Relaxed structures: Ba2VO4

In Ba2VO4, one O atom in 16 (site 4 of 4) was replaced by As or Br. All runs used one cell of 28 atoms, in which the atoms and the lattice relaxed.

Ba2VO4 (P21/c), spin-polarized, relaxed in HSE06:
{"group": "P2_1/c", "cell": {"a": 6.144, "b": 7.668, "c": 11.645, "beta": 117.59}, "sites": [["Ba", "4e", 0.0236, 0.0046, 0.3018], ["Ba", "4e", 0.3126, 0.6594, 0.573], ["O", "4e", 0.143, 0.1766, 0.1342], ["O", "4e", 0.2543, 0.1761, 0.9283], ["O", "4e", 0.2844, 0.5059, 0.0788], ["O", "4e", 0.337, 0.7443, 0.3284], ["V", "4e", 0.341, 0.2196, 0.5819]]}

Ba2VO4 (P21/c), spin-polarized, relaxed in CAM-B3LYP:
{"group": "P2_1/c", "cell": {"a": 6.181, "b": 7.697, "c": 11.697, "beta": 117.52}, "sites": [["Ba", "4e", 0.0222, 0.0048, 0.3008], ["Ba", "4e", 0.3112, 0.6605, 0.5731], ["O", "4e", 0.1446, 0.1763, 0.1344], ["O", "4e", 0.2577, 0.1762, 0.9298], ["O", "4e", 0.2819, 0.5041, 0.0768], ["O", "4e", 0.3378, 0.7466, 0.3256], ["V", "4e", 0.3417, 0.22, 0.5824]]}

As substituting for O (site 4 of 4) in Ba2VO4 (P21/c), 1 in 16, spin-polarized, relaxed in HSE06:
28
Lattice="6.1696 0.0331 0.0504 0.0417 7.6708 -0.1227 0.7829 -0.1591 10.9444" pbc="T T T"
V 1.686 5.469 0.88
Ba 1.706 1.33 1.014
O 4.413 1.603 0.952
O 0.232 6.411 1.351
O 1.442 3.893 1.638
O 3.237 6.037 1.624
Ba 4.981 3.902 2.259
Ba 4.8 7.632 3.167
O 0.33 1.912 3.598
O 3.296 2.417 3.926
Ba 1.886 5.016 4.31
V 1.814 1.609 4.526
O 2.254 7.567 4.458
O 5.284 5.147 4.639
O 5.326 -0.014 5.96
Ba 4.998 2.647 5.951
O 1.483 2.407 6.108
V 4.93 6.017 6.22
O 3.303 5.414 6.633
Ba 1.563 -0.075 7.4
O 6.144 5.522 7.473
Ba 1.898 3.893 8.384
As 4.021 1.446 8.872
O 0.871 1.014 9.818
O 2.749 5.601 10.104
Ba 5.346 6.189 10.189
V 5.679 1.965 10.319
O 6.078 3.623 10.388

As substituting for O (site 4 of 4) in Ba2VO4 (P21/c), 1 in 16, spin-polarized, relaxed in PBEsol:
28
Lattice="6.0485 0.0629 0.0604 0.078 7.5975 -0.0892 0.7852 -0.1073 10.876" pbc="T T T"
V 1.692 5.43 0.908
Ba 1.727 1.285 1.005
O 4.371 1.569 1.002
O 0.261 6.325 1.4
O 1.527 3.835 1.578
O 3.171 6.095 1.614
Ba 4.878 3.88 2.26
Ba 4.66 0.024 3.295
O 0.307 1.985 3.573
O 3.237 2.44 3.886
Ba 1.855 4.971 4.435
O 2.236 7.505 4.447
V 1.772 1.621 4.5
O 5.073 5.17 4.611
O 5.25 0.066 5.89
Ba 4.883 2.708 5.951
O 1.502 2.46 6.078
V 4.845 6.032 6.22
O 3.221 5.384 6.661
Ba 1.533 -0.02 7.378
O 6.06 5.489 7.423
Ba 1.891 3.81 8.389
As 4.036 1.395 8.774
O 1.008 1.088 9.759
O 2.709 5.57 10.073
Ba 5.323 6.215 10.137
V 5.631 2.023 10.279
O 5.978 3.728 10.366

As substituting for O (site 4 of 4) in Ba2VO4 (P21/c), 1 in 16, spin-polarized, relaxed in r2SCAN:
28
Lattice="6.144 0.0407 0.0375 0.0513 7.6586 -0.1077 0.7564 -0.1363 10.9443" pbc="T T T"
V 1.677 5.463 0.863
O 4.444 1.574 0.957
Ba 1.717 1.281 1.052
O 0.213 6.374 1.376
O 1.488 3.875 1.632
O 3.226 6.07 1.585
Ba 4.939 3.911 2.244
Ba 4.781 7.635 3.184
O 0.306 1.954 3.619
O 3.28 2.401 3.91
Ba 1.859 4.98 4.325
O 2.222 7.541 4.432
V 1.794 1.605 4.534
O 5.182 5.172 4.619
O 5.304 0.014 5.955
Ba 4.958 2.691 5.961
O 1.502 2.447 6.11
V 4.882 6.029 6.225
O 3.256 5.41 6.657
Ba 1.551 -0.08 7.415
O 6.097 5.495 7.461
Ba 1.872 3.867 8.426
As 4.03 1.448 8.852
O 0.923 1.086 9.812
O 2.663 5.69 10.081
Ba 5.33 6.23 10.188
V 5.663 1.998 10.317
O 6.023 3.68 10.408

As substituting for O (site 4 of 4) in Ba2VO4 (P21/c), 1 in 16, spin-polarized, relaxed in CAM-B3LYP:
28
Lattice="6.211 0.0242 0.0513 0.0308 7.7112 -0.1238 0.7897 -0.1621 10.9784" pbc="T T T"
V 1.697 5.499 0.887
Ba 1.692 1.34 1.009
O 4.419 1.606 0.953
O 0.253 6.465 1.35
O 1.43 3.928 1.638
O 3.251 6.044 1.649
Ba 5.009 3.906 2.268
Ba 4.818 7.668 3.162
O 0.343 1.911 3.603
O 3.309 2.436 3.942
Ba 1.904 5.052 4.304
V 1.827 1.624 4.536
O 2.262 7.625 4.483
O 5.345 5.157 4.665
O 5.348 -0.033 5.984
Ba 5.032 2.643 5.971
O 1.484 2.407 6.125
V 4.968 6.037 6.238
O 3.336 5.442 6.644
Ba 1.597 -0.079 7.422
O 6.175 5.559 7.51
Ba 1.897 3.925 8.396
As 4.028 1.489 8.924
O 0.821 0.976 9.844
O 2.773 5.613 10.146
Ba 5.389 6.201 10.213
V 5.696 1.955 10.35
O 6.128 3.605 10.416

Br substituting for O (site 4 of 4) in Ba2VO4 (P21/c), 1 in 16, spin-polarized, relaxed in HSE06:
28
Lattice="6.193 0.0154 0.0684 0.0192 7.6712 -0.1797 0.8175 -0.2369 11.024" pbc="T T T"
V 1.729 5.36 0.864
Ba 1.675 1.176 0.986
O 4.273 1.408 0.965
O 0.315 6.36 1.405
O 1.452 3.777 1.564
O 3.256 5.888 1.71
Ba 4.996 3.811 2.274
Ba 4.774 -0.054 3.315
O 0.322 1.949 3.684
O 3.308 2.484 4.029
Ba 1.896 5.056 4.196
O 2.232 -0.074 4.553
V 1.831 1.641 4.576
O 5.289 5.15 4.611
Ba 5.051 2.669 5.973
O 5.324 -0.023 6.074
O 1.475 2.348 6.199
V 4.912 5.986 6.196
O 3.28 5.398 6.597
Ba 1.511 -0.122 7.386
O 6.124 5.427 7.423
Ba 1.892 3.962 8.369
Br 3.917 1.422 8.804
O 0.832 0.653 9.796
O 2.873 5.528 10.203
O 6.214 3.652 10.383
Ba 5.482 6.171 10.378
V 5.951 1.932 10.558

Br substituting for O (site 4 of 4) in Ba2VO4 (P21/c), 1 in 16, spin-polarized, relaxed in PBEsol:
28
Lattice="6.0891 0.0438 0.0566 0.054 7.6085 -0.1211 0.7833 -0.1507 10.876" pbc="T T T"
V 1.72 5.392 0.893
Ba 1.648 1.228 1.008
O 4.221 1.423 0.965
O 0.313 6.334 1.412
O 1.505 3.799 1.563
O 3.216 5.959 1.672
Ba 4.902 3.82 2.246
Ba 4.677 0.006 3.288
O 0.299 1.99 3.606
O 3.277 2.456 3.943
Ba 1.874 4.968 4.275
O 2.213 7.508 4.355
V 1.791 1.625 4.508
O 5.154 5.161 4.567
Ba 4.954 2.702 5.927
O 5.229 0.059 5.967
O 1.494 2.438 6.108
V 4.849 5.989 6.172
O 3.22 5.36 6.593
Ba 1.515 -0.084 7.268
O 6.054 5.451 7.398
Ba 1.867 3.901 8.326
Br 3.901 1.392 8.718
O 0.853 0.795 9.646
O 2.789 5.576 10.074
Ba 5.395 6.279 10.213
O 6.059 3.788 10.295
V 5.838 2.056 10.418

Br substituting for O (site 4 of 4) in Ba2VO4 (P21/c), 1 in 16, spin-polarized, relaxed in r2SCAN:
28
Lattice="6.1729 0.0342 0.0423 0.0427 7.6731 -0.1345 0.7681 -0.1707 10.9671" pbc="T T T"
V 1.724 5.393 0.853
Ba 1.675 1.168 1.024
O 4.289 1.415 0.952
O 0.291 6.341 1.44
O 1.515 3.793 1.561
O 3.251 5.961 1.674
Ba 4.967 3.859 2.242
Ba 4.747 -0.013 3.291
O 0.3 2.004 3.682
O 3.307 2.483 3.999
Ba 1.88 5.049 4.19
O 2.219 7.605 4.349
V 1.816 1.662 4.561
O 5.226 5.198 4.592
O 5.281 0.022 6.029
Ba 5.019 2.726 5.968
O 1.493 2.405 6.18
V 4.879 6.023 6.195
O 3.25 5.406 6.603
Ba 1.551 7.554 7.22
O 6.088 5.459 7.426
Ba 1.875 3.953 8.396
Br 3.919 1.41 8.773
O 0.824 0.792 9.73
O 2.768 5.69 10.125
O 6.121 3.774 10.346
Ba 5.431 6.302 10.303
V 5.895 2.045 10.501

Br substituting for O (site 4 of 4) in Ba2VO4 (P21/c), 1 in 16, spin-polarized, relaxed in CAM-B3LYP:
28
Lattice="6.235 0.0111 0.0734 0.0138 7.7097 -0.1776 0.8316 -0.2349 11.0584" pbc="T T T"
V 1.746 5.386 0.874
Ba 1.682 1.189 0.989
O 4.298 1.426 0.977
O 0.338 6.402 1.409
O 1.455 3.806 1.564
O 3.274 5.906 1.73
Ba 5.029 3.826 2.292
Ba 4.807 -0.055 3.318
O 0.334 1.946 3.688
O 3.322 2.509 4.049
Ba 1.913 5.096 4.208
O 2.25 -0.051 4.576
V 1.846 1.663 4.585
O 5.351 5.163 4.653
Ba 5.088 2.671 5.995
O 5.344 -0.037 6.102
O 1.475 2.359 6.211
V 4.949 6.01 6.228
O 3.309 5.433 6.614
Ba 1.529 -0.119 7.405
O 6.154 5.461 7.471
Ba 1.904 3.989 8.389
Br 3.928 1.438 8.838
O 0.825 0.652 9.813
O 2.912 5.533 10.246
O 6.282 3.653 10.435
Ba 5.535 6.183 10.404
V 5.983 1.933 10.576
